Cubic KRbLiHgF6 from first principles

KRbLiHgF6 was derived from Rb2LiHgF6 (Fm-3m) by replacing 50% of the Rb by K in an ordered pattern.

How was it computed?
Structure relaxed by PBEsol in the program Quantum ESPRESSO. Relaxed separately: the machine-learned potential SevenNet-0 and r2SCAN (VASP).

Computing times, on virtual CPUs of a shared Intel Xeon server
Method | k-points | One run
PBEsol (Quantum ESPRESSO) | 7×7×7 | 2.9 min on 1 CPU
r2SCAN (VASP) | 7×7×7 | not given
r2SCAN-L (VASP) | 7×7×7 | not given
SevenNet-0 | n/a | under 1 s on 1 CPU
One run is the wall time to compute the 10-atom cell from scratch, at fixed geometry with those k-points, plus any analysis of its bands, orbitals and charges, which differs between methods.

The density of states is a broadened average over interpolated bands, and can be 20% or more from the value at the Fermi level itself.

Where are the atoms?
{"space_group": "F-43m (No. 216)", "abc_angstrom": [8.401, 8.401, 8.401], "angles": [90, 90, 90], "sites": [["Li", "4a", 0, 0, 0], ["F", "24f", 0, 0, 0.2411], ["K", "4d", 0.25, 0.25, 0.75], ["Rb", "4c", 0.25, 0.25, 0.25], ["Hg", "4b", 0, 0, 0.5]]}

What is known of its stability?
At 0 K, PBEsol finds a vibration that is very soft or unstable, though PBEsol in the program VASP finds no imaginary vibration at the zone centre.

What does the calculation predict?
Property | PBEsol | SevenNet-0 | r2SCAN
Formation energy (eV/atom) | −2.176 | −2.182 | −2.369
Volume per atom (Å³) | 14.82 | 15.78 | 14.78
Bulk modulus (GPa) | 44 | 35 | n/a
Density of states within 0.4 eV of E_F (states/eV per atom) | 0.45 | n/a | 0.46
Shear modulus (GPa) | 15 | 14 | n/a

It has no band gap in PBEsol, and the states at the Fermi level are mainly F p and Hg d. The hybrid HSE06 in the program VASP has no result, as it failed a test of convergence.